Crystal record: Na3LiFe4O8 (C2/m)

The starting structure is that of Li4Fe3CoO8 (R-3m), with Co replaced by Fe, and the Li on one of its sites replaced by Na.

Method
VASP relaxed the atoms and the lattice in PBE+U, with PBE PAW potentials (Li_sv, O, Na_pv, Fe_pv), a 520 eV cutoff, Gaussian smearing of 0.05 eV, U = 5.3 eV on Fe d and 5×5×5 k-points along the computed cell's own vectors. r2SCAN was run once at that geometry, with no U, from the same starting spins. The spins are collinear and spin–orbit coupling is left out, so no moment has an orbital part. An atom's moment is the part within a sphere round it, so the atoms' moments needn't add up to the cell's. In a test, such moments on V to Ni lay typically 0.2 to 0.4 μB from measured ordered moments. In a test, a search of spin orders like the one below ended with antiparallel spins for three in four known antiferromagnets, and with parallel ones for seven in eight ferromagnets.

Computing times, on virtual CPUs of a shared Intel Xeon server
Method | k-points | Work | Runs | Total CPU time
PBE+U (VASP) | 5×5×5 | 1 cell of 16 atoms, relaxed | 6 | 69 min
r2SCAN (VASP) | 5×5×5 | 1 cell of 16 atoms, fixed geometry | 1 | 52 min
A total includes any relaxation, mostly from another method's geometry, and further runs for band edges, spin states, other properties or references, whose cells and meshes can differ.

The relaxed crystal lies within 0.1 Å of the higher symmetry R-3m. In a test of crystals so near a higher symmetry, about one in twenty had stopped over 1 meV per atom short of its minimum. The PBE+U formation energy is against the pure elements, each relaxed by the same method but with no U on Fe. It includes the fitted corrections of Wang et al. (2021) that the Materials Project uses: −0.687 eV for each O and −2.256 eV for each Fe. In a test on known compounds, such values lay typically 0.05 eV per atom from measured enthalpies, and over 0.18 in one case of ten. It doesn't show whether the crystal is stable against other compounds.

Results
Net spin moment of the 16-atom cell: PBE+U gives 0.00 μB, r2SCAN gives 0.00 μB
Formation energy: PBE+U gives −1.834 eV/atom
Volume: PBE+U gives 10.66 Å³ per atom

In PBE+U the state given has antiparallel spins that cancel, and a gap at the computed k-points. Its spins started with sizes of 5 μB on Fe. The crystal was first relaxed from a start with parallel spins, and two other patterns of signs were then tried at that geometry. The lower lay 3 meV per atom of Fe below the first state, so it was relaxed in its turn and is the one given. The first had parallel spins, with a net moment of 20.00 μB for this cell. So small a difference leaves the true order open. The relaxation kept the symmetry of the atoms and their starting spins. Any distortions of under 0.02 Å were then averaged out. The crystal started in the space group R-3m and ended in C2/m. That change may belong to this one state at 0 K, and need not be seen in a sample.

Structure
The crystal is monoclinic, C2/m (No. 12), with a = 10.578 Å, b = 6.077 Å, c = 6.370 Å, β = 123.6°. These and the sites are of the conventional cell, and the computed one has 16 atoms.

Element | Site | Position | Spin moment in PBE+U (μB) | Spin moment in r2SCAN (μB)
Li | 2d | 0, 1/2, 1/2 | 0.00 | 0.00
O | 4i | 0.7339, 0, 0.2018 | 0.09 | 0.11
O | 8j | 0.4848, 0.2476, 0.2068 | −0.09 | −0.11
O | 4i | 0.2372, 0, 0.2067 | 0.09 | 0.11
Na | 4f | 1/4, 1/4, 1/2 | 0.01 | 0.01
Na | 2c | 0, 0, 1/2 | −0.01 | −0.01
Fe | 4e | 1/4, 1/4, 0 | 4.28 | 4.10
Fe | 2b | 0, 1/2, 0 | −4.28 | −4.10
Fe | 2a | 0, 0, 0 | −4.27 | −4.09